Relaxed structures: ZrMo2N3

Films of ZrMo2N3 with (10-10) faces were cut to different thicknesses. Each has the bulk's composition, and bare surfaces. Indices refer to the conventional cell of the ordered crystal (P6322). On the hexagonal axes of the simpler crystal in which Zr and Mo aren't told apart, (10-10) is of the type {11-20}. The in-plane lattice was held at the bulk's, and all atoms relaxed.

The (10-10) surface of ZrMo2N3 (P6322), 4.3 Å film, relaxed in LDA (VASP):
12
Lattice="5.0133 0 0 0 5.7045 0 0 0 15.8944" pbc="T T F"
Zr 2.507 2.852 6.46
N 0.929 1.365 6.607
N 4.085 4.339 6.607
Mo 2.507 0 6.812
Mo 0 0 7.771
N 3.421 1.426 7.947
N 1.593 4.278 7.947
Mo 0 2.852 8.123
Mo 2.507 2.852 9.082
N 0.929 1.487 9.287
N 4.085 4.217 9.287
Zr 2.507 0 9.434

The (10-10) surface of ZrMo2N3 (P6322), 8.7 Å film, relaxed in LDA (VASP):
24
Lattice="5.0133 0 0 0 5.7045 0 0 0 20.236" pbc="T T F"
Zr 2.507 2.852 6.466
N 0.929 1.389 6.656
N 4.084 4.315 6.656
Mo 2.507 0 6.752
Mo 0 0 7.79
N 3.381 1.49 7.854
N 1.632 4.215 7.854
Mo 0 2.852 7.96
Mo 2.507 2.852 9.335
Zr 2.507 0 9.412
N 0.804 1.431 9.373
N 4.209 4.274 9.373
Zr 0 2.852 10.824
Mo 0 0 10.901
N 3.311 1.421 10.863
N 1.703 4.283 10.863
Mo 2.507 0 12.276
N 0.875 1.363 12.382
Mo 2.507 2.852 12.446
N 4.139 4.342 12.382
Mo 0 2.852 13.484
N 3.436 1.463 13.58
N 1.577 4.241 13.58
Zr 0 0 13.77

The (10-10) surface of ZrMo2N3 (P6322), 13.0 Å film, relaxed in LDA (VASP):
36
Lattice="5.0133 0 0 0 5.7045 0 0 0 24.5776" pbc="T T F"
Zr 2.507 2.852 6.454
N 0.931 1.392 6.651
N 4.082 4.312 6.651
Mo 2.507 0 6.753
Mo 0 0 7.801
N 3.376 1.499 7.849
N 1.637 4.206 7.849
Mo 0 2.852 7.961
Zr 2.507 0 9.396
N 0.806 1.427 9.356
Mo 2.507 2.852 9.375
N 4.207 4.278 9.356
Zr 0 2.852 10.827
Mo 0 0 10.889
N 3.322 1.425 10.86
N 1.691 4.279 10.86
Mo 2.507 0 12.265
N 0.879 1.426 12.289
Mo 2.507 2.852 12.312
N 4.135 4.278 12.289
N 3.322 1.427 13.717
Mo 0 2.852 13.688
N 1.691 4.278 13.717
Zr 0 0 13.75
Mo 2.507 0 15.202
N 0.806 1.425 15.221
Zr 2.507 2.852 15.181
N 4.207 4.279 15.221
Mo 0 0 16.617
N 3.376 1.353 16.729
N 1.637 4.351 16.729
Mo 0 2.852 16.776
Mo 2.507 2.852 17.825
N 0.931 1.46 17.926
N 4.082 4.245 17.926
Zr 2.507 0 18.124
